Relaxed structures: Zn4SSe3

In Zn4SSe3, every S atom was replaced by O or Te. Each began in the structure of Zn4SSe3, and the atoms and the lattice relaxed within its symmetry.

Zn4OSe3 (R3m), unstable to distortion according to a learned potential, relaxed in PBEsol:
{"group": "R3m", "cell": {"a": 3.819, "c": 37.16}, "sites": [["O", "3a", 0, 0, 0.3127], ["Se", "3a", 0, 0, 0.0556], ["Se", "3a", 0, 0, 0.5685], ["Se", "3a", 0, 0, 0.8119], ["Zn", "3a", 0, 0, 0.2605], ["Zn", "3a", 0, 0, 0.5035], ["Zn", "3a", 0, 0, 0.7469], ["Zn", "3a", 0, 0, 0.9905]]}
